Relaxed structures from a DFT study of N on O's site in ZnO (P63mc)

They can include metastable forms and reference structures, such as a clean host or a free molecule. Learned potentials proposed many of the starting structures, and made any amorphous part.

A periodic cell (NO35Zn36, charge +1, net moment 2 μB), relaxed in DD-RSH-CAM:
72
Lattice="9.7064 0 0 4.8532 8.406 0 0 0 10.4233" pbc="T T T"
O 3.217 1.869 1.969
O 6.488 1.876 1.971
N 9.765 1.977 2.024
O 4.84 4.656 1.974
O 8.062 4.702 1.968
O 11.314 4.68 1.976
O 6.471 7.434 1.959
O 9.713 7.492 1.976
O 12.947 7.46 1.968
Zn 1.739 0.813 2.635
Zn 4.846 0.95 2.596
Zn 3.221 3.743 2.607
Zn 6.463 3.756 2.607
Zn 4.854 6.511 2.604
Zn 8.102 6.547 2.606
Zn 11.314 6.532 2.601
Zn 7.901 0.806 2.693
Zn 9.669 3.878 2.667
O 1.612 0.944 4.574
O 8.104 0.949 4.596
O 4.863 0.954 4.569
O 3.229 3.745 4.579
O 6.476 3.748 4.58
O 9.705 3.765 4.622
O 4.856 6.546 4.577
O 8.093 6.557 4.58
O 11.336 6.558 4.576
Zn 3.249 1.886 5.21
Zn 6.462 1.897 5.229
Zn 9.719 1.896 5.233
Zn 4.852 4.675 5.21
Zn 8.072 4.698 5.231
Zn 11.34 4.697 5.226
Zn 6.471 7.466 5.217
Zn 9.714 7.489 5.205
Zn 12.954 7.462 5.232
O 3.249 1.868 7.181
O 6.476 1.871 7.195
O 9.716 1.865 7.22
O 4.855 4.667 7.188
O 8.088 4.674 7.201
O 11.331 4.677 7.198
O 6.478 7.462 7.184
O 9.715 7.477 7.183
O 12.947 7.468 7.197
Zn 1.65 0.916 7.778
Zn 4.86 0.931 7.817
Zn 8.078 0.923 7.789
Zn 3.24 3.736 7.814
Zn 6.469 3.741 7.821
Zn 9.711 3.757 7.79
Zn 4.86 6.529 7.813
Zn 8.102 6.542 7.814
Zn 11.324 6.541 7.823
O 1.649 0.91 9.779
O 4.867 0.934 9.799
O 8.094 0.923 9.797
O 3.235 3.731 9.797
O 6.476 3.735 9.8
O 9.712 3.725 9.8
O 4.86 6.529 9.793
O 8.108 6.534 9.79
O 11.328 6.535 9.802
Zn 9.733 1.84 10.161
Zn 3.257 1.87 10.401
Zn 6.475 1.875 10.401
Zn 4.854 4.663 10.419
Zn 8.088 4.673 10.412
Zn 11.335 4.671 10.416
Zn 6.485 7.44 10.4
Zn 9.715 7.473 10.415
Zn 12.951 7.45 10.402

A periodic cell (NO35Zn36, charge -1), relaxed in DD-RSH-CAM:
72
Lattice="9.7064 0 0 4.8532 8.406 0 0 0 10.4233" pbc="T T T"
Zn 3.227 1.864 0.005
Zn 6.489 1.863 0.005
Zn 9.713 1.872 0.046
Zn 4.859 4.674 0.011
Zn 8.108 4.666 0.006
Zn 11.316 4.667 0.006
Zn 6.476 7.494 0.006
Zn 9.711 7.476 0.002
Zn 12.946 7.493 0.006
O 3.268 1.869 1.976
O 6.443 1.867 1.976
N 9.707 1.867 1.981
O 4.857 4.673 1.984
O 8.078 4.699 1.976
O 11.34 4.697 1.977
O 6.491 7.447 1.976
O 12.927 7.447 1.977
O 9.709 7.473 1.978
Zn 4.855 0.93 2.611
Zn 1.583 0.956 2.591
Zn 8.127 0.955 2.589
Zn 3.228 3.731 2.593
Zn 6.486 3.73 2.593
Zn 9.708 3.693 2.592
Zn 8.095 6.541 2.611
Zn 11.321 6.54 2.611
Zn 4.855 6.553 2.594
O 1.647 0.923 4.617
O 4.858 0.932 4.596
O 8.069 0.922 4.618
O 3.245 3.741 4.585
O 6.473 3.741 4.585
O 9.712 3.768 4.619
O 4.858 6.538 4.585
O 8.098 6.543 4.596
O 11.325 6.543 4.596
Zn 9.711 1.871 5.138
Zn 3.243 1.873 5.203
Zn 6.474 1.873 5.202
Zn 4.86 4.674 5.203
Zn 8.092 4.675 5.203
Zn 11.333 4.675 5.204
Zn 6.477 7.473 5.202
Zn 9.711 7.475 5.216
Zn 12.947 7.472 5.203
O 9.708 1.869 7.141
O 3.246 1.876 7.186
O 6.465 1.876 7.185
O 4.856 4.672 7.19
O 8.082 4.674 7.186
O 11.336 4.674 7.187
O 6.472 7.464 7.185
O 9.708 7.473 7.198
O 12.946 7.463 7.186
Zn 1.611 0.94 7.787
Zn 4.854 0.938 7.823
Zn 8.097 0.939 7.788
Zn 3.237 3.736 7.825
Zn 6.474 3.736 7.824
Zn 9.708 3.727 7.788
Zn 4.855 6.54 7.825
Zn 8.087 6.537 7.823
Zn 11.328 6.537 7.822
O 1.641 0.928 9.745
O 8.074 0.927 9.746
O 9.712 3.759 9.747
O 4.857 0.936 9.795
O 3.242 3.741 9.801
O 6.474 3.74 9.8
O 4.857 6.54 9.801
O 8.093 6.542 9.796
O 11.327 6.542 9.795

A periodic cell (NO35Zn36, net moment 1 μB), relaxed in DD-RSH-CAM:
72
Lattice="9.7064 0 0 4.8532 8.406 0 0 0 10.4233" pbc="T T T"
Zn 6.504 1.872 0
Zn 12.962 7.497 0
N 9.733 1.899 1.933
O 3.212 1.841 1.985
O 6.497 1.859 1.992
O 4.826 4.646 1.98
O 8.052 4.703 1.966
O 11.299 4.674 1.982
O 6.476 7.422 1.966
O 9.715 7.48 1.979
O 12.948 7.483 1.989
Zn 1.607 0.855 2.603
Zn 4.854 0.939 2.6
Zn 3.2 3.717 2.599
Zn 6.462 3.739 2.598
Zn 9.645 3.771 2.6
Zn 4.851 6.516 2.597
Zn 8.1 6.546 2.606
Zn 11.326 6.539 2.602
Zn 8.068 0.908 2.684
O 1.63 0.922 4.585
O 4.864 0.941 4.579
O 8.086 0.931 4.632
O 3.236 3.737 4.578
O 6.471 3.74 4.579
O 9.703 3.759 4.588
O 4.856 6.534 4.579
O 8.1 6.549 4.585
O 11.334 6.549 4.581
Zn 3.241 1.869 5.201
Zn 6.468 1.882 5.227
Zn 9.723 1.883 5.191
Zn 4.851 4.668 5.21
Zn 8.084 4.681 5.211
Zn 11.328 4.679 5.202
Zn 6.474 7.464 5.212
Zn 9.718 7.482 5.213
Zn 12.953 7.462 5.23
O 3.251 1.872 7.18
O 6.472 1.875 7.201
O 9.717 1.875 7.175
O 4.853 4.668 7.189
O 8.079 4.678 7.185
O 11.336 4.683 7.18
O 6.473 7.46 7.186
O 9.715 7.478 7.192
O 12.948 7.469 7.203
Zn 1.63 0.93 7.78
Zn 4.858 0.937 7.827
Zn 8.099 0.94 7.8
Zn 3.234 3.736 7.814
Zn 6.471 3.741 7.821
Zn 9.709 3.75 7.78
Zn 4.857 6.533 7.821
Zn 8.097 6.543 7.813
Zn 11.328 6.542 7.826
O 1.65 0.924 9.745
O 9.715 3.769 9.744
O 4.874 0.947 9.81
O 8.118 0.95 9.779
O 3.232 3.734 9.797
O 6.474 3.74 9.801
O 4.858 6.536 9.8
O 8.101 6.546 9.79
O 11.344 6.552 9.808
Zn 3.237 1.864 10.419
Zn 9.755 1.895 10.37
Zn 4.852 4.667 10.421
Zn 8.1 4.676 10.408
Zn 11.321 4.676 10.418
Zn 6.479 7.477 10.408
Zn 9.717 7.479 10.418

A periodic cell (NO35Zn36, charge +1, net moment 2 μB), relaxed in HSE06:
72
Lattice="9.7064 0 0 4.8532 8.406 0 0 0 10.4233" pbc="T T T"
O 3.213 1.86 1.973
O 6.486 1.879 1.973
N 9.759 1.903 2.044
O 4.835 4.657 1.971
O 8.067 4.697 1.972
O 11.302 4.664 1.98
O 6.483 7.431 1.965
O 9.723 7.49 1.975
O 12.952 7.471 1.973
Zn 1.66 0.851 2.599
Zn 4.844 0.943 2.603
Zn 3.221 3.736 2.61
Zn 6.46 3.76 2.61
Zn 9.659 3.797 2.621
Zn 4.862 6.514 2.606
Zn 8.114 6.547 2.614
Zn 11.315 6.527 2.608
Zn 7.959 0.852 2.662
O 1.614 0.943 4.559
O 4.867 0.953 4.573
O 8.108 0.951 4.582
O 3.232 3.744 4.58
O 6.478 3.748 4.582
O 9.706 3.754 4.586
O 4.859 6.545 4.578
O 8.1 6.557 4.586
O 11.339 6.557 4.578
Zn 3.245 1.881 5.204
Zn 6.469 1.894 5.226
Zn 9.725 1.893 5.232
Zn 4.854 4.675 5.21
Zn 8.084 4.694 5.219
Zn 11.333 4.691 5.213
Zn 6.475 7.471 5.21
Zn 9.719 7.49 5.21
Zn 12.958 7.467 5.227
O 3.24 1.868 7.179
O 6.479 1.87 7.196
O 9.714 1.869 7.214
O 4.854 4.668 7.186
O 8.092 4.673 7.194
O 11.325 4.675 7.19
O 6.475 7.469 7.183
O 9.715 7.479 7.185
O 12.947 7.474 7.196
Zn 1.64 0.922 7.791
Zn 4.856 0.935 7.814
Zn 8.083 0.928 7.801
Zn 3.236 3.737 7.811
Zn 6.47 3.743 7.816
Zn 9.709 3.754 7.802
Zn 4.859 6.53 7.812
Zn 8.099 6.543 7.809
Zn 11.323 6.541 7.818
O 1.635 0.92 9.797
O 4.866 0.938 9.796
O 8.101 0.933 9.816
O 3.233 3.733 9.793
O 6.477 3.74 9.795
O 9.71 3.728 9.815
O 4.861 6.533 9.791
O 8.108 6.539 9.786
O 11.331 6.538 9.799
Zn 9.728 1.855 10.235
Zn 3.255 1.873 10.409
Zn 6.471 1.881 10.406
Zn 4.854 4.666 10.415
Zn 8.084 4.683 10.418
Zn 11.338 4.677 10.419
Zn 6.486 7.444 10.409
Zn 9.716 7.477 10.417
Zn 12.953 7.453 10.408

A periodic cell (NO35Zn36, charge +1, net moment 2 μB), relaxed in DD-RSH-CAM:
72
Lattice="9.7064 0 0 4.8532 8.406 0 0 0 10.4233" pbc="T T T"
O 3.215 1.861 1.974
O 6.488 1.872 1.976
O 4.84 4.65 1.973
O 8.057 4.704 1.964
O 11.317 4.675 1.972
O 6.474 7.426 1.961
O 9.718 7.489 1.978
O 12.951 7.457 1.97
N 9.812 1.95 2.073
Zn 1.716 0.811 2.642
Zn 4.84 0.947 2.598
Zn 3.222 3.735 2.608
Zn 6.464 3.752 2.608
Zn 9.664 3.868 2.638
Zn 4.86 6.505 2.607
Zn 8.105 6.547 2.607
Zn 11.315 6.526 2.601
Zn 7.883 0.792 2.71
O 1.618 0.938 4.592
O 8.106 0.944 4.607
O 4.868 0.951 4.571
O 3.233 3.742 4.579
O 6.479 3.744 4.581
O 9.708 3.755 4.602
O 4.858 6.541 4.579
O 8.099 6.555 4.581
O 11.338 6.558 4.575
Zn 3.254 1.883 5.21
Zn 6.462 1.895 5.231
Zn 9.724 1.892 5.235
Zn 4.855 4.67 5.208
Zn 8.078 4.695 5.219
Zn 11.341 4.693 5.215
Zn 6.475 7.459 5.219
Zn 9.717 7.488 5.206
Zn 12.958 7.454 5.236
O 3.247 1.871 7.183
O 6.474 1.872 7.197
O 9.713 1.871 7.23
O 4.855 4.666 7.186
O 8.085 4.678 7.191
O 11.334 4.68 7.188
O 6.473 7.463 7.187
O 9.713 7.479 7.185
O 12.949 7.467 7.2
Zn 1.651 0.917 7.774
Zn 4.856 0.934 7.82
Zn 8.073 0.922 7.786
Zn 3.24 3.738 7.815
Zn 6.47 3.743 7.819
Zn 9.71 3.772 7.778
Zn 4.86 6.525 7.818
Zn 8.1 6.545 7.813
Zn 11.322 6.543 7.821
O 1.639 0.919 9.782
O 4.863 0.939 9.802
O 8.094 0.931 9.802
O 3.233 3.732 9.797
O 6.477 3.736 9.799
O 9.709 3.752 9.788
O 4.858 6.531 9.797
O 8.104 6.545 9.788
O 11.328 6.545 9.799
Zn 9.726 1.871 10.099
Zn 3.249 1.872 10.41
Zn 6.473 1.877 10.407
Zn 4.854 4.663 10.419
Zn 8.081 4.686 10.41
Zn 11.337 4.681 10.413
Zn 6.479 7.45 10.405
Zn 9.713 7.478 10.419
Zn 12.952 7.457 10.404
